Relaxed structures: PbS

Biaxial strain was applied to PbS in the (001) plane. Positive strain is tensile. The atoms and the rest of the lattice relaxed, so that the only stress is the imposed one.

PbS (Fm-3m), -1% biaxial strain in the (001) plane, relaxed in PBE (Quantum ESPRESSO):
{"group": "I4/mmm", "cell": {"a": 4.206, "c": 6.025}, "sites": [["Pb", "2a", 0, 0, 0], ["S", "2b", 0, 0, 0.5]]}

PbS (Fm-3m), -0.5% biaxial strain in the (001) plane, relaxed in PBE (Quantum ESPRESSO):
{"group": "I4/mmm", "cell": {"a": 4.228, "c": 6.018}, "sites": [["Pb", "2a", 0, 0, 0], ["S", "2b", 0, 0, 0.5]]}

PbS (Fm-3m), +0.5% biaxial strain in the (001) plane, relaxed in PBE (Quantum ESPRESSO):
{"group": "I4/mmm", "cell": {"a": 4.27, "c": 6.001}, "sites": [["Pb", "2a", 0, 0, 0], ["S", "2b", 0, 0, 0.5]]}

PbS (Fm-3m), +1% biaxial strain in the (001) plane, relaxed in PBE (Quantum ESPRESSO):
{"group": "I4/mmm", "cell": {"a": 4.291, "c": 5.993}, "sites": [["Pb", "2a", 0, 0, 0], ["S", "2b", 0, 0, 0.5]]}

PbS (Fm-3m), +1% biaxial strain in the (001) plane, other dimensions held, relaxed in PBE (Quantum ESPRESSO):
{"group": "I4/mmm", "cell": {"a": 4.291, "c": 6.009}, "sites": [["Pb", "2a", 0, 0, 0], ["S", "2b", 0, 0, 0.5]]}
